Orthorhombic SbB7N8 from first principles

SbB7N8 was built from AlB7N8 (Imm2; itself made from BN by substitution) by replacing Al by Sb.

Method
The geometry is from PBE+D3(BJ) (VASP, 520 eV cutoff) under symmetry constraints.

Computing times, on virtual CPUs of a shared server
Method | k-points | One run
PBE+D3(BJ) (VASP) | 13×13×13 | 4 min on 8 CPUs
One run is the wall time to compute the 16-atom cell from scratch, at fixed geometry with those k-points, plus any analysis of its bands, orbitals and charges, which differs between methods.

A machine-learned potential finds that this structure, once disturbed, distorts and gains at least 696 meV per atom. The density of states is a broadened average over interpolated bands, and can be 20% or more from the value at the Fermi level itself.

Structure
{"space_group": "Imm2 (No. 44)", "abc_angstrom": [2.613, 25.874, 4.783], "angles": [90, 90, 90], "sites": [["B", "4d", 0, 0.3765, 0.9685], ["B", "4d", 0, 0.1217, 0.9682], ["B", "2a", 0, 0, 0.4351], ["B", "4d", 0, 0.25, 0.2797], ["N", "4d", 0, 0.3769, 0.2998], ["N", "2a", 0, 0, 0.7035], ["N", "4d", 0, 0.123, 0.3025], ["N", "2b", 0.5, 0, 0.3559], ["N", "4d", 0, 0.25, 0.6145], ["Sb", "2b", 0, 0.5, 0.4724]]}

Properties
Method | Formation energy (eV/atom) | Volume per atom (Å³) | Density of states within 0.4 eV of E_F (states/eV per atom)
PBE+D3(BJ) | −0.316 | 10.10 | 0.14

It has no band gap in PBE+D3(BJ).